Relaxed structures: GeO2

One point defect at a time was put into GeO2: O vacancy; Ge vacancy. The perfect cell has 24 atoms. Its lattice was held, and the atoms relaxed.

A neutral O vacancy in GeO2 (P42/mnm), 24-atom cell, relaxed in LDA (Quantum ESPRESSO):
{"group": "Imm2", "cell": {"a": 6.201, "b": 11.475, "c": 6.201}, "sites": [["Ge", "2a", 0, 0, 0.4984], ["Ge", "2b", 0, 0.5, 0.5058], ["Ge", "4d", 0, 0.126, 0.9964], ["Ge", "4d", 0, 0.2498, 0.5031], ["Ge", "4d", 0, 0.3811, 0.0131], ["O", "2a", 0, 0, 0.1924], ["O", "2a", 0, 0, 0.8052], ["O", "2b", 0, 0.5, 0.7987], ["O", "4d", 0, 0.2473, 0.1963], ["O", "4d", 0, 0.2544, 0.8085], ["O", "8e", 0.1935, 0.124, 0.5047], ["O", "8e", 0.1936, 0.3758, 0.4879]]}

A neutral Ge vacancy in GeO2 (P42/mnm), 24-atom cell, spin-polarized, relaxed in LDA (Quantum ESPRESSO):
{"group": "Immm", "cell": {"a": 6.201, "b": 6.201, "c": 11.475}, "sites": [["Ge", "2b", 0, 0.5, 0.5], ["Ge", "4i", 0, 0, 0.1241], ["Ge", "4i", 0, 0, 0.3755], ["Ge", "4j", 0, 0.5, 0.2443], ["O", "4e", 0.1951, 0, 0], ["O", "4f", 0.1905, 0, 0.5], ["O", "8l", 0, 0.2961, 0.1307], ["O", "8l", 0, 0.3067, 0.3746], ["O", "8m", 0.196, 0, 0.2519]]}
